Crystal record: Ba2Mg2AsPH2 (P31m)

Ba2Mg2AsPH2 was modelled from BaMgAsH (P3m1) by replacing 50% of the As by P in an ordered pattern.

HSE06: hybrid DFT (VASP), gave the structure
r2SCAN: meta-GGA DFT (VASP), relaxed for itself
PET-MAD-S 1.6: machine-learned potential, relaxed for itself

Computing times, on virtual CPUs of a shared AMD EPYC server
Method | k-points | One run
HSE06 (VASP) | 2×2×2 | not given
r2SCAN (VASP) | 3×3×2 | not given
mBEEF (VASP) | 3×3×2 | not given
GLLB-SC (GPAW) | 3×3×2 | 6.4 min on 2 CPUs
DD-RSH-CAM (VASP) | 2×2×1 | not given
PET-MAD-S 1.6 | n/a | under 1 s on 1 CPU
One run is the wall time to compute the 24-atom cell from scratch, at fixed geometry with those k-points, plus any analysis of its bands, orbitals and charges, which differs between methods. One run of DD-RSH-CAM (VASP) leaves out the run for its permittivity. Semilocal runs correct the energies, forces and stresses of HSE06 (VASP) for a coarse k-mesh, and a single run's time leaves them out.

The formation energy's elemental references include orthorhombic P. The HSE06 k-mesh is coarse, which can put its gap about 0.05 eV off.

Band gap (eV): HSE06 gives 2.54, r2SCAN gives 2.24
Formation energy (eV/atom): HSE06 gives −0.924, r2SCAN gives −0.981, PET-MAD-S 1.6 gives −0.972
Volume per atom (Å³): HSE06 gives 21.69, r2SCAN gives 21.89, PET-MAD-S 1.6 gives 22.03
Bulk modulus (GPa): PET-MAD-S 1.6 gives 40
Harmonic-mean electron mass (m_e): r2SCAN gives 0.411
Harmonic-mean hole mass (m_e): r2SCAN gives 0.63

In HSE06 the valence edge is mainly As p, H s and P p. GLLB-SC in the program GPAW disagrees on the band gap, giving 3.68 eV. PBEsol in the program VASP disagrees on the band gap, giving 1.50 eV.

At 0 K, PET-MAD-S 1.6 finds no imaginary vibration at the zone centre.

The crystal is trigonal, P31m (No. 157), with a = 7.708 Å, c = 10.115 Å. Its sites are H 3c (0, 0.6635, 0.0433), 3c (0, 0.6701, 0.5406); Mg 3c (0, 0.6600, 0.2339), 3c (0, 0.6736, 0.7317); P 2b (1/3, 2/3, 0.2726), 1a (0, 0, 0.7741); As 2b (1/3, 2/3, 0.7704), 1a (0, 0, 0.2693); Ba 3c (0, 0.3306, 0.0004), 3c (0, 0.3362, 0.4980). Ba has 3 H at 2.60 to 2.61 Å.